Hf2CoGe2 (P4/mbm)

The starting structure is a calculated one from the Alexandria database (agm002970780).

r2SCAN: meta-GGA DFT (our DFT code), gave the structure
HSE06: hybrid DFT (our DFT code), at the r2SCAN geometry
PBEsol: plane-wave DFT (our DFT code), relaxed for itself
MACE-MPA-0: machine-learned potential, relaxed for itself

Computing times, on virtual CPUs of a shared Intel Xeon server
Method | k-points | One run
r2SCAN (our DFT code) | 5×5×7 | 92 s on 2 CPUs
r2SCAN (GPAW) | 5×5×7 | not given
PBEsol (our DFT code) | 5×5×7 | 97 s on 1 CPU
r2SCAN+rVV10 (our DFT code) | 5×5×7 | 1.9 min on 1 CPU
HSE06 (our DFT code) | 5×5×7 | 4.1 min on 8 CPUs
HSEsol (our DFT code) | 5×5×7 | 3.2 min on 8 CPUs
MACE-MPA-0 | n/a | under 1 s on 1 CPU
One run is the wall time to compute the 10-atom cell from scratch, at fixed geometry with those k-points, plus any analysis of its bands, orbitals and charges, which differs between methods.

The properties listed below are for a state with no moment on Co. HSE06 tends to make a metal's bands too wide and its moments too large, so a GGA is often nearer to measurement. The density of states is a broadened average over interpolated bands, and can be 20% or more from the value at the Fermi level itself.

The crystal is tetragonal (P4/mbm). Its primitive cell in POSCAR format:
Hf2CoGe2
1.0
6.2344 0 0
0 6.2344 0
0 0 4.1849
Co Ge Hf
2 4 4
Direct
0 0 0.5
0.5 0.5 0.5
0.358 0.858 0.5
0.642 0.142 0.5
0.142 0.358 0.5
0.858 0.642 0.5
0.1698 0.6698 0
0.8302 0.3302 0
0.3302 0.1698 0
0.6698 0.8302 0

At 0 K, PBEsol finds no imaginary vibration at the zone centre.

Property | r2SCAN | HSE06 | PBEsol | MACE-MPA-0
Formation energy (eV/atom) | −0.552 | n/a | −0.646 | −0.567
Volume per atom (Å³) | 16.27 | n/a | 16.01 | 16.62
Bulk modulus (GPa) | n/a | n/a | n/a | 148
Density of states at E_F (states/eV per atom) | 0.47 | 0.36 | 0.50 | n/a
Highest phonon at Γ (cm⁻¹) | n/a | n/a | 281 | 251

It has no band gap in r2SCAN, and the states at the Fermi level are mainly Co d and Hf d. It has none in HSE06 or HSEsol either.